Crystal record: Zr2ZnAl (Cmmm)

The starting structure is a calculated one from the Alexandria database (agm003169512).

The geometry is from PBEsol (our DFT code, 420 eV cutoff) under symmetry constraints. Values from the machine-learned potential PET-OMAD-S follow a separate relaxation.

Computing times, on virtual CPUs of a shared AMD EPYC server
Method | k-points | One run
PBEsol (our DFT code) | 8×8×12 | 33 s on 1 CPU
r2SCAN (our DFT code) | 8×8×12 | 52 s on 1 CPU
MS-PBEl (VASP) | 8×8×12 | not given
HSE06 (our DFT code) | 7×7×10 | 55 s on 2 CPUs
N12-SX (VASP) | 6×6×10 | not given
RPA@r2SCAN (VASP) | n/a | not given
PET-OMAD-S | n/a | under 1 s on 1 CPU
One run is the wall time to compute the 4-atom cell from scratch, at fixed geometry with those k-points, plus any analysis of its bands, orbitals and charges, which differs between methods. N12-SX (VASP) takes its exact exchange from every second k-point along each axis. The RPA's time for a cell covers about twenty starts of its program, on the primitive cell and several k-meshes, which count as one run.

The plasma energy is the unscreened one, from the bands' slopes on the Fermi surface, which was sampled on a fine grid of its own, and not on the k-mesh. It is not the plasmon's energy, which is shifted by transitions between bands. Among metals that have been measured, Drude fits to optical data mostly come within 10% of such values for simple and noble metals. They are up to about 40% lower for transition metals and their compounds, and lower still for strongly correlated ones. The mean over directions is a root mean square. The resistivity is only the part that phonons cause in a perfect, ordered crystal, by the Boltzmann equation with harmonic phonons and no thermal expansion. In tests, half of 74 compounds measured 1.1 to 2 times r2SCAN's value, or 1.2 to 2.1 times PBEsol's, in part from their defects. A quarter measured more, carbides often several times as much, and a few about a third less than was computed. The mean over directions is the inverse of the mean conductivity, and is near a polycrystal's value.

The crystal is orthorhombic (Cmmm). Its primitive cell in extended XYZ format, in Å:
4
Lattice="3.0121 -4.013 0 3.0121 4.013 0 0 0 3.0233" pbc="T T T"
Al 0 0 1.512
Zn 3.012 0 1.512
Zr 1.506 2.007 0
Zr 1.506 -2.007 0

Method | Formation energy (eV/atom) | Volume per atom (Å³) | Resistivity from phonons at 300 K (mean over directions), in μΩ cm | Drude plasma energy (mean over directions), in eV
PBEsol | −0.371 | 18.27 | 30.7 | 4.16
PET-OMAD-S | −0.370 | 18.29 | n/a | n/a

It has no band gap in PBEsol, and the states at the Fermi level are mainly Zr d. It has none in HSE06 or N12-SX either.

At 0 K, PBEsol finds no imaginary vibration in a supercell of 64 atoms, though r2SCAN in our DFT code finds an imaginary vibration in a supercell of 64 atoms, which may only come from too few k-points. The RPA's numerical error is about 5 meV per atom in a crystal with a clear gap and 15 in one without, or at times three times that, so it doesn't resolve smaller differences. In RPA@r2SCAN (VASP), at the PBEsol geometry and so with some strain energy, this crystal's formation energy from the elements is −0.363 eV/atom.